Relaxed structures: Hf2MoPtSi2

Films of Hf2MoPtSi2 were cut with (010) or (110) faces. Each has the bulk's composition, and bare surfaces. Indices refer to the conventional cell of the ordered crystal (Pmc21). The in-plane lattice was held at the bulk's, and all atoms relaxed.

Hf2MoPtSi2 (Pmc21), relaxed in r2SCAN+SOC:
{"group": "Pmc2_1", "cell": {"a": 3.791, "b": 7.731, "c": 6.677}, "sites": [["Hf", "2a", 0, 0.4271, 0.0289], ["Hf", "2b", 0.5, 0.0729, 0.9731], ["Mo", "2b", 0.5, 0.3126, 0.3505], ["Pt", "2a", 0, 0.184, 0.6562], ["Si", "2a", 0, 0.1195, 0.2632], ["Si", "2b", 0.5, 0.3772, 0.728]]}

The (010) surface of Hf2MoPtSi2 (Pmc21), 15.4 Å film, relaxed in r2SCAN:
24
Lattice="6.6892 0 0 0 3.7866 0 0 0 27.2897" pbc="T T F"
Hf 3.542 0 6.637
Si 1.47 1.893 6.882
Mo 5.654 1.893 7.333
Pt 1.026 0 8.427
Si 5.149 0 8.8
Hf 3.197 1.893 9.175
Hf 6.51 1.893 10.324
Si 1.799 0 10.706
Pt 4.4 0 11.161
Mo 2.341 1.893 12.212
Si 4.862 1.893 12.68
Hf 0.186 0 13.102
Hf 3.53 0 14.188
Si 1.517 1.893 14.61
Mo 5.685 1.893 15.078
Pt 1.055 0 16.129
Si 5.143 0 16.584
Hf 3.165 1.893 16.966
Hf 6.541 1.893 18.114
Si 1.804 0 18.49
Pt 4.371 0 18.862
Mo 2.309 1.893 19.957
Si 4.815 1.893 20.408
Hf 0.198 0 20.653

The (010) surface of Hf2MoPtSi2 (Pmc21), 15.4 Å film, relaxed in PBEsol:
24
Lattice="6.6476 0 0 0 3.7655 0 0 0 27.2897" pbc="T T F"
Hf 3.537 0 6.678
Si 1.473 1.883 6.898
Mo 5.625 1.883 7.355
Pt 1.005 0 8.437
Si 5.118 0 8.832
Hf 3.169 1.883 9.191
Hf 6.472 1.883 10.351
Si 1.783 0 10.714
Pt 4.356 0 11.178
Mo 2.324 1.883 12.221
Si 4.837 1.883 12.682
Hf 0.186 0 13.099
Hf 3.51 0 14.191
Si 1.514 1.883 14.607
Mo 5.648 1.883 15.068
Pt 1.032 0 16.111
Si 5.106 0 16.575
Hf 3.148 1.883 16.938
Hf 6.493 1.883 18.099
Si 1.795 0 18.457
Pt 4.329 0 18.853
Mo 2.301 1.883 19.935
Si 4.797 1.883 20.392
Hf 0.213 0 20.612

The (010) surface of Hf2MoPtSi2 (Pmc21), 15.4 Å film, relaxed in r2SCAN+SOC:
24
Lattice="6.6811 0 0 0 3.7882 0 0 0 27.2897" pbc="T T F"
Hf 3.532 0 6.649
Si 1.471 1.894 6.891
Mo 5.647 1.894 7.34
Pt 1.024 0 8.433
Si 5.143 0 8.807
Hf 3.192 1.894 9.186
Hf 6.503 1.894 10.328
Si 1.797 0 10.71
Pt 4.395 0 11.167
Mo 2.339 1.894 12.213
Si 4.858 1.894 12.682
Hf 0.186 0 13.101
Hf 3.526 0 14.188
Si 1.517 1.894 14.608
Mo 5.68 1.894 15.077
Pt 1.055 0 16.123
Si 5.137 0 16.579
Hf 3.162 1.894 16.961
Hf 6.533 1.894 18.104
Si 1.803 0 18.482
Pt 4.365 0 18.857
Mo 2.307 1.894 19.95
Si 4.812 1.894 20.399
Hf 0.192 0 20.641

The (110) surface of Hf2MoPtSi2 (Pmc21), 10.1 Å film, relaxed in r2SCAN:
36
Lattice="6.6892 0 0 0 8.6189 0 0 0 22.3247" pbc="T T F"
Si 1.941 7.584 6.375
Si 1.348 2.929 6.51
Pt 4.476 7.366 6.812
Mo 5.583 3.11 6.923
Hf 3.257 1.221 7.435
Hf 0.188 5.569 7.496
Hf 6.618 0.368 7.67
Hf 3.493 4.516 8.045
Mo 2.336 7.17 8.716
Pt 1.057 2.786 8.927
Si 4.854 6.75 9.031
Si 5.135 2.293 9.1
Si 1.803 0.676 9.908
Mo 5.664 4.53 9.906
Si 1.493 5.058 9.851
Pt 4.319 0.275 10.1
Hf 3.178 2.98 10.865
Hf 0.116 7.24 10.909
Hf 3.461 6.333 11.415
Hf 6.523 1.974 11.459
Pt 0.974 4.679 12.225
Mo 2.319 0.424 12.419
Si 5.147 4.278 12.417
Si 4.838 8.515 12.474
Si 1.79 2.661 13.225
Si 1.51 6.823 13.294
Pt 4.401 2.169 13.398
Mo 5.681 6.403 13.608
Hf 0.149 0.438 14.28
Hf 3.274 4.586 14.655
Hf 3.533 8.004 14.828
Hf 6.602 3.733 14.89
Mo 2.238 1.844 15.402
Pt 1.131 6.207 15.513
Si 4.692 2.026 15.814
Si 5.285 5.989 15.949

The (110) surface of Hf2MoPtSi2 (Pmc21), 10.1 Å film, relaxed in PBEsol:
36
Lattice="6.6476 0 0 0 8.5822 0 0 0 22.3247" pbc="T T F"
Si 1.924 7.561 6.391
Si 1.351 2.922 6.534
Pt 4.435 7.318 6.828
Mo 5.545 3.097 6.945
Hf 3.249 1.208 7.467
Hf 0.193 5.544 7.512
Hf 6.566 0.359 7.702
Hf 3.476 4.501 8.052
Mo 2.319 7.148 8.736
Pt 1.034 2.787 8.932
Si 4.84 6.727 9.047
Si 5.103 2.285 9.121
Si 1.779 0.685 9.914
Mo 5.632 4.517 9.917
Si 1.494 5.044 9.855
Pt 4.284 0.272 10.113
Hf 3.152 2.975 10.862
Hf 0.127 7.219 10.914
Hf 3.451 6.296 11.411
Hf 6.476 1.959 11.463
Pt 0.96 4.661 12.212
Mo 2.309 0.416 12.407
Si 5.103 4.248 12.411
Si 4.818 8.472 12.47
Si 1.779 2.648 13.204
Si 1.517 6.788 13.278
Pt 4.358 2.146 13.393
Mo 5.643 6.367 13.589
Hf 0.153 0.432 14.272
Hf 3.242 4.574 14.623
Hf 3.517 7.972 14.813
Hf 6.573 3.725 14.857
Mo 2.222 1.836 15.379
Pt 1.111 6.198 15.497
Si 4.674 2.011 15.79
Si 5.247 5.954 15.934

The (110) surface of Hf2MoPtSi2 (Pmc21), 10.1 Å film, relaxed in r2SCAN+SOC:
36
Lattice="6.6811 0 0 0 8.6099 0 0 0 22.3247" pbc="T T F"
Si 1.95 7.571 6.373
Si 1.35 2.93 6.507
Pt 4.467 7.35 6.815
Mo 5.576 3.111 6.922
Hf 3.256 1.217 7.437
Hf 0.184 5.566 7.495
Hf 6.613 0.361 7.666
Hf 3.485 4.513 8.044
Mo 2.33 7.163 8.721
Pt 1.052 2.781 8.922
Si 4.849 6.744 9.034
Si 5.13 2.289 9.099
Si 1.797 0.678 9.908
Mo 5.656 4.526 9.908
Si 1.491 5.051 9.851
Pt 4.312 0.276 10.103
Hf 3.172 2.975 10.866
Hf 0.119 7.237 10.912
Hf 3.459 6.322 11.413
Hf 6.512 1.974 11.459
Pt 0.971 4.673 12.222
Mo 2.315 0.423 12.417
Si 5.138 4.271 12.417
Si 4.831 8.508 12.474
Si 1.79 2.66 13.226
Si 1.508 6.815 13.291
Pt 4.393 2.168 13.403
Mo 5.671 6.395 13.604
Hf 0.145 0.436 14.28
Hf 3.273 4.588 14.658
Hf 3.525 7.993 14.83
Hf 6.596 3.732 14.887
Mo 2.236 1.838 15.403
Pt 1.127 6.209 15.51
Si 4.691 2.019 15.817
Si 5.29 5.988 15.951
